Computed properties of Pb3GeTe12 (I4/mmm)

Pb3GeTe12 was built from PbTe3 (P4/mmm) by replacing 25% of the Pb by Ge in an ordered pattern.

VASP relaxed the cell in r2SCAN, with PBE PAW potentials (Ge_d, Te, Pb_d), a 500 eV cutoff, Gaussian smearing of 0.1 eV. A copy was also relaxed with PBEsol (VASP), the machine-learned potential PET-MAD-S 1.6 and SG4 (VASP).

Computing times, on virtual CPUs of a shared AMD EPYC server
Method | k-points | One run
r2SCAN (VASP) | 5×5×5 | 4 min on 12 CPUs
PBEsol (VASP) | 5×5×5 | 2.7 min on 6 CPUs
SG4 (VASP) | 5×5×5 | 2.4 min on 8 CPUs
PET-MAD-S 1.6 | n/a | under 1 s on 1 CPU
One run is the wall time to compute the 16-atom cell from scratch, at fixed geometry with those k-points, plus any analysis of its bands, orbitals and charges, which differs between methods.

A machine-learned potential finds that this structure, once disturbed, distorts and gains at least 6 meV per atom. SG4 is a GGA for solids, built on the semiclassical atom's expansion to fourth order. The density of states is a broadened average over interpolated bands, and can be 20% or more from the value at the Fermi level itself.

The crystal is tetragonal (I4/mmm). Its primitive cell in fractional coordinates:
a, b, c = 9.053, 9.053, 9.039 Å; α, β, γ = 120.05°, 59.95°, 90°
Te 0.7573 0.2427 0.4855
Te 0.75 0.75 0.5
Te 0.25 0.25 0.5
Te 0.2427 0.7573 0.5145
Te 0.2421 0.7579 0
Te 0.2421 0.2421 0
Te 0.7579 0.7579 0
Te 0.7579 0.2421 0
Te 0 0 0.5
Te 0 0.5 0.5
Te 0.5 0 0.5
Te 0.5 0.5 0.5
Ge 0 0 0
Pb 0 0.5 0
Pb 0.5 0 0
Pb 0.5 0.5 0

At 0 K, PET-MAD-S 1.6 finds it unstable, with imaginary vibration at the zone centre (down to 62i cm⁻¹).

Method | Formation energy (eV/atom) | Volume per atom (Å³) | Bulk modulus (GPa) | Density of states within 0.4 eV of E_F (states/eV per atom)
r2SCAN | −0.116 | 32.69 | n/a | 0.41
PBEsol | −0.110 | 31.40 | n/a | 0.43
PET-MAD-S 1.6 | −0.132 | 32.80 | 42 | n/a
SG4 | −0.104 | 30.92 | n/a | 0.43

It has no band gap in r2SCAN, and the states at the Fermi level are mainly Te p.